Relaxed structures: MnFeCo2

A uniaxial stress strained MnFeCo2 along [100]. Positive strain is tensile. Indices refer to the conventional cell of the ordered crystal (P2/m). The atoms and the rest of the lattice relaxed, so that the only stress is the imposed one.

MnFeCo2 (P2/m), +1% uniaxial strain along [100], spin-polarized, relaxed in PBE (VASP):
{"group": "P2/m", "cell": {"a": 2.501, "b": 4.005, "c": 4.7, "beta": 99.54}, "sites": [["Co", "2m", 0.2408, 0, 0.2516], ["Fe", "1f", 0, 0.5, 0.5], ["Mn", "1e", 0.5, 0.5, 0]]}

MnFeCo2 (P2/m), +2% uniaxial strain along [100], spin-polarized, relaxed in PBE (VASP):
{"group": "P2/m", "cell": {"a": 2.525, "b": 3.995, "c": 4.692, "beta": 99.67}, "sites": [["Co", "2m", 0.2404, 0, 0.2518], ["Fe", "1f", 0, 0.5, 0.5], ["Mn", "1e", 0.5, 0.5, 0]]}

MnFeCo2 (P2/m), +3% uniaxial strain along [100], spin-polarized, relaxed in PBE (VASP):
{"group": "P2/m", "cell": {"a": 2.55, "b": 3.985, "c": 4.686, "beta": 99.81}, "sites": [["Co", "2m", 0.2398, 0, 0.252], ["Fe", "1f", 0, 0.5, 0.5], ["Mn", "1e", 0.5, 0.5, 0]]}

MnFeCo2 (P2/m), +3% uniaxial strain along [100], other dimensions held, spin-polarized, relaxed in PBE (VASP):
{"group": "P2/m", "cell": {"a": 2.55, "b": 4.014, "c": 4.712, "beta": 99.67}, "sites": [["Co", "2m", 0.2395, 0, 0.252], ["Fe", "1f", 0, 0.5, 0.5], ["Mn", "1e", 0.5, 0.5, 0]]}
